Relaxed structures: MnVO4

In MnVO4, every Mn atom was replaced by Fe, Co or Ru. Each began in the structure of MnVO4, and the atoms and the lattice relaxed within its symmetry.

MnVO4 (Cmmm), spin-polarized, relaxed in PBEsol (VASP):
{"group": "Cmmm", "cell": {"a": 6.29, "b": 6.356, "c": 2.807}, "sites": [["Mn", "2c", 0, 0.5, 0.5], ["O", "4g", 0.1983, 0.5, 0], ["O", "4j", 0, 0.1991, 0.5], ["V", "2a", 0, 0, 0]]}
